Orthorhombic ZnCdSn2O4 from first principles

This crystal was built from MgCdSn2O4 (Amm2; itself made from SnO by substitution) by replacing Mg by Zn.

VASP relaxed the cell in PBE, with PBE PAW potentials (O, Zn, Cd, Sn_d), a 520 eV cutoff, Gaussian smearing of 0.02 eV. That geometry also served for the hybrid HSE06 (VASP) and r2SCAN (VASP). A copy was also relaxed with the machine-learned potential MACE-MPA-0.

Computing times, on virtual CPUs of a shared server
Method | k-points | One run
PBE (VASP) | 8×4×4 | 2.6 min on 1 CPU
r2SCAN (VASP) | 8×4×4 | 8.1 min on 2 CPUs
HSE06 (VASP) | 4×2×2 | 4.5 min on 4 CPUs
MACE-MPA-0 | n/a | under 1 s on 1 CPU
One run is the wall time to compute the 8-atom cell from scratch, at fixed geometry with those k-points, plus any analysis of its bands, orbitals and charges, which differs between methods.

A machine-learned potential finds that this structure, once disturbed, distorts and gains at least 107 meV per atom. A review of the runs doubts the band gap from PBE (VASP), as a threshold in the analysis may have set a very small gap to zero, or decided whether a gap counts as direct.

data_ZnCdSn2O4
_symmetry_space_group_name_H-M 'Amm2'
_symmetry_Int_Tables_number 38
_cell_length_a 3.249
_cell_length_b 9.15
_cell_length_c 8.586
_cell_angle_alpha 90
_cell_angle_beta 90
_cell_angle_gamma 90
loop_
_atom_site_label
_atom_site_fract_x
_atom_site_fract_y
_atom_site_fract_z
O1 0.5 0 0.3982
O2 0 0.2397 0.2111
O3 0.5 0 0.7118
Zn1 0 0 0.5603
Cd1 0 0 0.1947
Sn1 0.5 0.3057 0.3564

Zn has 4 O at 2.08 to 2.14 Å; Cd has 4 O at 2.20 to 2.39 Å; Sn has 3 O at 2.14 to 2.17 Å.

Method | Band gap (eV) | Formation energy (eV/atom) | Volume per atom (Å³)
PBE | 0.00 | −1.070 | 15.95
HSE06 | 0.62 | n/a | n/a
MACE-MPA-0 | n/a | −1.197 | 17.06
r2SCAN | 0.28 | n/a | n/a

It has no band gap in PBE.

At 0 K, MACE-MPA-0 finds it unstable, with imaginary vibration at the zone centre (down to 62i cm⁻¹).